Crystal record: Au3Ag2Cu2Al2 (P3m1)

Au3Ag2Cu2Al2 was modelled from Au3Ag2Cu2In2 (P3m1; itself made from AuIn2 by substitution) by replacing In by Al.

Method
Structure relaxed by PBEsol in the program VASP. Relaxed separately: the machine-learned potential MACE-MPA-0.

Computing times, on virtual CPUs of a shared server
Method | k-points | One run
PBEsol (VASP) | 8×8×4 | 4.3 min on 1 CPU
MACE-MPA-0 | n/a | under 1 s on 1 CPU
One run is the wall time to compute the 9-atom cell from scratch, at fixed geometry with those k-points, plus any analysis of its bands, orbitals and charges, which differs between methods.

A machine-learned potential finds that this structure, once disturbed, distorts and gains at least 31 meV per atom. The density of states is a broadened average over interpolated bands, and can be 20% or more from the value at the Fermi level itself.

Structure
{"space_group": "P3m1 (No. 156)", "abc_angstrom": [4.383, 4.383, 8.218], "angles": [90, 90, 120], "sites": [["Cu", "1a", 0, 0, 0.6652], ["Cu", "1b", 0.3333, 0.6667, 0.8747], ["Ag", "1c", 0.6667, 0.3333, 0.4575], ["Ag", "1a", 0, 0, 0.3425], ["Al", "1c", 0.6667, 0.3333, 0.1085], ["Al", "1b", 0.3333, 0.6667, 0.566], ["Au", "1a", 0, 0, 0.9915], ["Au", "1c", 0.6667, 0.3333, 0.7888], ["Au", "1b", 0.3333, 0.6667, 0.2054]]}

Properties
Property | Method and value
Formation energy (eV/atom) | PBEsol gives −0.165, MACE-MPA-0 gives −0.140
Volume per atom (Å³) | PBEsol gives 15.19, MACE-MPA-0 gives 15.91
Density of states at E_F (states/eV per atom) | PBEsol gives 0.28

It has no band gap in PBEsol.

Stability
At 0 K, MACE-MPA-0 finds almost no stiffness against one strain.